Magnetic moments of SrBi2Mn2O8 (R-3)

The starting structure is that of BaNi2As2O8 (R-3), with Ni replaced by Mn, As replaced by Bi, and Ba replaced by Sr.

VASP relaxed the atoms and the lattice in PBE+U, with PBE PAW potentials (O, Mn_pv, Sr_sv, Bi), a 520 eV cutoff, Gaussian smearing of 0.05 eV, U = 3.9 eV on Mn d and 5×5×5 k-points along the computed cell's own vectors. r2SCAN was run once at that geometry, with no U, from the same starting spins. The spins are collinear and spin–orbit coupling is left out, so no moment has an orbital part. An atom's moment is the part within a sphere round it, so the atoms' moments needn't add up to the cell's. In a test, such moments on V to Ni lay typically 0.2 to 0.4 μB from measured ordered moments. In a test, a search of spin orders like the one below ended with antiparallel spins for three in four known antiferromagnets, and with parallel ones for seven in eight ferromagnets.

Computing times, on virtual CPUs of a shared Intel Xeon server
Method | k-points | Work | Runs | Total CPU time
PBE+U (VASP) | 5×5×5 | 1 cell of 13 atoms, relaxed | 26 | 5.9 h
r2SCAN (VASP) | 5×5×5 | 1 cell of 13 atoms, fixed geometry | 1 | 32 min
A total includes any relaxation, mostly from another method's geometry, and further runs for band edges, spin states, other properties or references, whose cells and meshes can differ.

A machine-learned potential finds that the relaxed structure, once disturbed, distorts and gains about 92 meV per atom or more. The atoms moved far, or the cell changed much in shape, as it relaxed. So its bonds may not be those of the starting structure. The PBE+U formation energy is against the pure elements, each relaxed by the same method but with no U on Mn. It includes the fitted corrections of Wang et al. (2021) that the Materials Project uses: −0.687 eV for each O and −1.668 eV for each Mn. In a test on known compounds, such values lay typically 0.05 eV per atom from measured enthalpies, and over 0.18 in one case of ten. It doesn't show whether the crystal is stable against other compounds.

The crystal is trigonal (R-3). Its 13-atom cell in fractional coordinates:
a, b, c = 5.08, 5.08, 10.748 Å; α, β, γ = 103.67°, 90°, 60°
O 0.1389 0.7222 0.5833
O 0.8611 0.2778 0.4167
O 0.36 0.0709 0.1076
O 0.9632 0.6767 0.1076
O 0.5691 0.4676 0.1076
O 0.64 0.9291 0.8924
O 0.0368 0.3233 0.8924
O 0.4309 0.5324 0.8924
Mn 0.6668 0.6664 0.9996
Mn 0.3332 0.3336 0.0004
Sr 0.5 0 0.5
Bi 0.9296 0.1408 0.2112
Bi 0.0704 0.8592 0.7888

Spin moments in μB, in the same order of atoms:
PBE+U: 0.00 0.00 0.00 0.00 0.00 0.00 0.00 0.00 3.02 −3.02 0.00 0.00 0.00
r2SCAN: 0.00 0.00 0.00 0.00 0.00 0.00 0.00 0.00 2.76 −2.76 0.00 0.00 0.00

Property | Method and value
Net spin moment of the 13-atom cell | PBE+U gives 0.00 μB, r2SCAN gives 0.00 μB
Formation energy | PBE+U gives −1.765 eV/atom
Volume | PBE+U gives 17.78 Å³ per atom

In PBE+U the state given has antiparallel spins that cancel, and a gap at the computed k-points. Its spins started with sizes of 5 μB on Mn. The crystal was first relaxed from a start with parallel spins, and two other patterns of signs were then tried at that geometry. The lower lay 24 meV per atom of Mn below the first state, so it was relaxed in its turn and is the one given. The first had parallel spins, with a net moment of 6.00 μB for this cell. An order that wasn't tried may lie lower. The relaxation kept the symmetry of the atoms and their starting spins. Any distortions of under 0.02 Å were then averaged out.